Tetragonal Sr4Zn4Bi3AsF4 from first principles

This crystal was built from SrZnBiF (P4/nmm) by replacing 25% of the Bi by As in an ordered pattern.

How was it computed?
The geometry is from HSE06 (420 eV cutoff) under symmetry constraints. Values from r2SCAN and the machine-learned potential SevenNet-0 follow a separate relaxation.

Computing times, on virtual CPUs of a shared Intel Xeon server
Method | k-points | One run
HSE06 | 4×4×4 | 1.8 min on 6 CPUs
r2SCAN | 4×4×4 | 2.6 min on 1 CPU
r2SCAN+D3(BJ) | 4×4×4 | 3.2 min on 2 CPUs
HISS | 2×2×2 | 1.8 min on 1 CPU
SevenNet-0 | n/a | under 1 s on 1 CPU
One run is the wall time to compute the 16-atom cell from scratch, at fixed geometry with those k-points, plus any analysis of its bands, orbitals and charges, which differs between methods.

Spin-orbit coupling is left out of the properties listed below, though the crystal holds Bi.

Where are the atoms?
The crystal is tetragonal (I4mm). Its primitive cell in POSCAR format:
Sr4Zn4Bi3AsF4
1.0
4.3176 -4.3176 0
4.3176 4.3176 0
-4.3176 0 9.5289
F Zn Sr As Bi
4 4 4 1 3
Direct
0.2501 0.2501 0.5038
0.7537 0.7537 0.5038
0.2501 0.7537 0.5038
0.7537 0.2501 0.5038
0.0072 0.0072 0.9916
0.4844 0.4844 0.9916
0.0072 0.4844 0.9916
0.4844 0.0072 0.9916
0.9321 0.9321 0.3642
0.4354 0.4354 0.3708
0.5713 0.0713 0.6426
0.0713 0.5713 0.6426
0.1632 0.1632 0.8264
0.6574 0.6574 0.8149
0.3391 0.8391 0.1783
0.8391 0.3391 0.1783

What is known of its stability?
At 0 K, PBEsol in a DFT program finds no imaginary vibration at the zone centre. Its HSE06 energy of mixing from SrZnBiF and SrZnAsF in the P4/nmm structure is +11 meV/atom.

What does the calculation predict?
Method | Band gap (eV) | Formation energy (eV/atom) | Volume per atom (Å³) | Bulk modulus (GPa)
HSE06 | 0.66 | −1.845 | 22.20 | n/a
r2SCAN | 0.29 | −1.912 | 21.90 | n/a
SevenNet-0 | n/a | −1.687 | 23.01 | 46

PBEsol in a DFT program disagrees on the band gap, giving 0.00 eV.